Relaxed structures: Co4V2Si3Ge

In Co4V2Si3Ge, every V atom was replaced by Hf or Ta. Each began in the structure of Co4V2Si3Ge, and the atoms and the lattice relaxed within its symmetry.

Co4V2Si3Ge (Amm2), spin-polarized, relaxed in r2SCAN+rVV10:
{"group": "Amm2", "cell": {"a": 5.123, "b": 5.116, "c": 9.719}, "sites": [["Co", "8f", 0.2538, 0.2499, 0.2465], ["Ge", "2a", 0, 0, 0.3839], ["Si", "2a", 0, 0, 0.6253], ["Si", "2b", 0.5, 0, 0.117], ["Si", "2b", 0.5, 0, 0.8774], ["V", "2a", 0, 0, 0.0036], ["V", "2b", 0.5, 0, 0.5069]]}

Co4V2Si3Ge (Amm2), spin-polarized, relaxed in HSE06:
{"group": "Amm2", "cell": {"a": 5.208, "b": 5.193, "c": 9.53}, "sites": [["Co", "8f", 0.2554, 0.2477, 0.7545], ["Ge", "2a", 0, 0, 0.6174], ["Si", "2a", 0, 0, 0.3701], ["Si", "2b", 0.5, 0, 0.1276], ["Si", "2b", 0.5, 0, 0.8825], ["V", "2a", 0, 0, 0.9973], ["V", "2b", 0.5, 0, 0.4871]]}

Co4Hf2Si3Ge (Amm2), relaxed in PBEsol:
{"group": "Amm2", "cell": {"a": 5.245, "b": 5.242, "c": 9.621}, "sites": [["Co", "8f", 0.2538, 0.2493, 0.2528], ["Ge", "2a", 0, 0, 0.617], ["Hf", "2a", 0, 0, 0.9986], ["Hf", "2b", 0.5, 0, 0.4967], ["Si", "2a", 0, 0, 0.3731], ["Si", "2b", 0.5, 0, 0.1225], ["Si", "2b", 0.5, 0, 0.881]]}

Co4Ta2Si3Ge (Amm2), relaxed in PBEsol:
{"group": "Amm2", "cell": {"a": 5.102, "b": 5.1, "c": 9.731}, "sites": [["Co", "8f", 0.2536, 0.249, 0.2532], ["Ge", "2a", 0, 0, 0.6152], ["Si", "2a", 0, 0, 0.377], ["Si", "2b", 0.5, 0, 0.1195], ["Si", "2b", 0.5, 0, 0.8837], ["Ta", "2a", 0, 0, 0.9971], ["Ta", "2b", 0.5, 0, 0.4947]]}

Co4Ta2Si3Ge (Amm2), relaxed in r2SCAN+rVV10:
{"group": "Amm2", "cell": {"a": 5.096, "b": 5.094, "c": 9.737}, "sites": [["Co", "8f", 0.2535, 0.2488, 0.2533], ["Ge", "2a", 0, 0, 0.6153], ["Si", "2a", 0, 0, 0.3772], ["Si", "2b", 0.5, 0, 0.1195], ["Si", "2b", 0.5, 0, 0.8837], ["Ta", "2a", 0, 0, 0.9968], ["Ta", "2b", 0.5, 0, 0.4944]]}

Co4Ta2Si3Ge (Amm2), relaxed in HSE06:
{"group": "Amm2", "cell": {"a": 5.098, "b": 5.097, "c": 9.691}, "sites": [["Co", "8f", 0.2536, 0.2487, 0.7466], ["Ge", "2a", 0, 0, 0.3837], ["Si", "2a", 0, 0, 0.6246], ["Si", "2b", 0.5, 0, 0.1177], ["Si", "2b", 0.5, 0, 0.8789], ["Ta", "2a", 0, 0, 0.0033], ["Ta", "2b", 0.5, 0, 0.5056]]}

Co4Ta2Si3Ge (Amm2), held on the lattice of Co4V2Si3Ge, relaxed in r2SCAN:
{"group": "Amm2", "cell": {"a": 5.146, "b": 5.138, "c": 9.729}, "sites": [["Co", "8f", 0.2537, 0.2486, 0.7466], ["Ge", "2a", 0, 0, 0.3842], ["Si", "2a", 0, 0, 0.6234], ["Si", "2b", 0.5, 0, 0.1168], ["Si", "2b", 0.5, 0, 0.88], ["Ta", "2a", 0, 0, 0.0032], ["Ta", "2b", 0.5, 0, 0.5059]]}

Co4Ta2Si3Ge (Amm2), held on the lattice of Co4V2Si3Ge, relaxed in PBEsol:
{"group": "Amm2", "cell": {"a": 5.038, "b": 5.037, "c": 9.751}, "sites": [["Co", "8f", 0.2534, 0.2491, 0.2531], ["Ge", "2a", 0, 0, 0.6144], ["Si", "2a", 0, 0, 0.3778], ["Si", "2b", 0.5, 0, 0.1188], ["Si", "2b", 0.5, 0, 0.8844], ["Ta", "2a", 0, 0, 0.9971], ["Ta", "2b", 0.5, 0, 0.4949]]}

Co4Ta2Si3Ge (Amm2), held on the lattice of Co4V2Si3Ge, relaxed in HSE06:
{"group": "Amm2", "cell": {"a": 5.206, "b": 5.191, "c": 9.54}, "sites": [["Co", "8f", 0.254, 0.2484, 0.7466], ["Ge", "2a", 0, 0, 0.3824], ["Si", "2a", 0, 0, 0.6263], ["Si", "2b", 0.5, 0, 0.119], ["Si", "2b", 0.5, 0, 0.8776], ["Ta", "2a", 0, 0, 0.0027], ["Ta", "2b", 0.5, 0, 0.5055]]}
